Relaxed structures: LiTaO3

In LiTaO3, every Li atom was replaced by K or Ag. Each began in the structure of LiTaO3, and the atoms and the lattice relaxed within its symmetry.

LiTaO3 (R3c), relaxed in vdW-DF (SIESTA):
{"group": "R3c", "cell": {"a": 5.241, "c": 14.026}, "sites": [["Li", "6a", 0, 0, 0.2175], ["O", "18b", 0.0093, 0.3834, 0.2651], ["Ta", "6a", 0, 0, 0.4989]]}

KTaO3 (Pm-3m), relaxed in vdW-DF (SIESTA):
{"group": "Pm-3m", "cell": {"a": 4.049}, "sites": [["K", "1a", 0, 0, 0], ["O", "3c", 0, 0.5, 0.5], ["Ta", "1b", 0.5, 0.5, 0.5]]}

AgTaO3 (R-3c), relaxed in vdW-DF (SIESTA):
{"group": "R-3c", "cell": {"a": 5.642, "c": 13.929}, "sites": [["Ag", "6a", 0, 0, 0.25], ["O", "18e", 0, 0.4546, 0.25], ["Ta", "6b", 0, 0, 0]]}
